TiWIrCu (Pm)

This crystal was built from TiWNiCu (Pm; itself made from TiCu by substitution) by replacing Ni by Ir.

How was it computed?
We optimised the atoms and lattice with plane-wave r2SCAN in our DFT code, keeping the symmetry. We then ran the hybrid HSE06 (our DFT code) on the result. For comparison we relaxed it with PBEsol (our DFT code) and the machine-learned potential SevenNet-0.

Computing times, on virtual CPUs of a shared Intel Xeon server
Method | k-points | One run
r2SCAN (our DFT code) | 6×11×6 | 4.1 min on 1 CPU
r2SCAN (VASP) | 6×11×6 | not given
PBEsol (our DFT code) | 6×11×6 | 2.1 min on 1 CPU
r2SCAN+rVV10 (our DFT code) | 6×11×6 | 3.5 min on 1 CPU
HSE06 (our DFT code) | 5×9×5 | 4.3 min on 4 CPUs
SevenNet-0 | n/a | under 1 s on 1 CPU
One run is the wall time to compute the 8-atom cell from scratch, at fixed geometry with those k-points, plus any analysis of its bands, orbitals and charges, which differs between methods.

HSE06 tends to make a metal's bands too wide and its moments too large, so a GGA is often nearer to measurement. The density of states is a broadened average over interpolated bands, and can be 20% or more from the value at the Fermi level itself.

Where are the atoms?
The crystal is monoclinic, Pm (No. 6), with a = 5.759 Å, b = 3.402 Å, c = 5.916 Å, β = 90.4°. Its sites are Ti 1a (0.652, 0, 0.749), 1b (0.349, 1/2, 0.502); Ir 1a (0.122, 0, 0.751), 1a (0.114, 0, 0.251); Cu 1b (0.879, 1/2, 0.998), 1b (0.871, 1/2, 0.500); W 1b (0.369, 1/2, 0.006), 1a (0.645, 0, 0.244).

What does the calculation predict?
Formation energy (eV/atom): r2SCAN gives −0.179, PBEsol gives −0.154, SevenNet-0 gives −0.294
Volume per atom (Å³): r2SCAN gives 14.49, PBEsol gives 14.26, SevenNet-0 gives 14.26
Bulk modulus (GPa): SevenNet-0 gives 248
Density of states at E_F (states/eV per atom): r2SCAN gives 0.57, HSE06 gives 0.42, PBEsol gives 0.63

It has no band gap in r2SCAN. It has none in HSE06 either.

What is known of its stability?
At 0 K, SevenNet-0 finds a vibration that is very soft or unstable.